Ba3MgN2O (P4/mmm)

Ba3MgN2O was built from Ba3ZnN2O (P4/mmm) by replacing Zn by Mg.

We optimised the atoms and lattice with plane-wave r2SCAN in our DFT code, keeping the symmetry. We then ran G0W0@HSE06 (VASP) and PBEsol+SOC (VASP) on the result. For comparison we relaxed it with PBEsol (our DFT code).

Computing times, on virtual CPUs of a shared AMD EPYC server
Method | k-points | One run
r2SCAN (our DFT code) | 9×9×4 | 51 s on 1 CPU
PBEsol (our DFT code) | 9×9×4 | 42 s on 1 CPU
PBEsol+SOC (VASP) | 9×9×4 | not given
HLE17 (VASP) | 9×9×4 | not given
LAK (VASP) | 9×9×4 | not given
PBE0 (Quantum ESPRESSO) | 5×5×2 | not given
HSE06 (our DFT code) | 9×9×4 | 60 s on 6 CPUs
G0W0@HSE06 (VASP) | 4×4×2 | not given
evGW0@r2SCAN (VASP) | 4×4×2 | not given
One run is the wall time to compute the 7-atom cell from scratch, at fixed geometry with those k-points, plus any analysis of its bands, orbitals and charges, which differs between methods.

The G0W0@HSE06 gap is rough, as its basis and k-mesh aren't fully converged.

The crystal is tetragonal (P4/mmm). Its primitive cell in POSCAR format:
Ba3MgN2O
1.0
4.085 0 0
0 4.085 0
0 0 9.6584
N O Mg Ba
2 1 1 3
Direct
0 0 0.2966
0 0 0.7034
0.5 0.5 0
0 0 0.5
0 0 0
0.5 0.5 0.2685
0.5 0.5 0.7315

Property | Method and value
Band gap (eV) | r2SCAN gives 0.39, G0W0@HSE06 gives 1.03, PBEsol gives 0.05, PBEsol+SOC gives 0.00
Formation energy (eV/atom) | r2SCAN gives −1.143, PBEsol gives −1.048
Volume per atom (Å³) | r2SCAN gives 23.02, PBEsol gives 22.30
Bulk modulus (GPa) | PBEsol gives 60
Harmonic-mean electron mass (m_e) | r2SCAN gives 0.228
Harmonic-mean hole mass (m_e) | r2SCAN gives 0.71
Shear modulus (GPa) | PBEsol gives 26

In r2SCAN the gap is indirect; the valence edge is mainly N p; the conduction edge is mainly Ba s and N p. The self-consistent evGW0@r2SCAN in the program VASP gives a band gap of 0.71 eV. PBE0 typically makes a semiconductor's gap 0.5 eV too wide. The hybrid PBE0 in the program Quantum ESPRESSO disagrees on the band gap, giving 1.46 eV. HLE17 in the program VASP disagrees on the harmonic-mean electron mass, giving 0.344 m_e.

At 0 K, r2SCAN finds no imaginary vibration at the zone centre, though PBEsol finds a vibration that is very soft or unstable.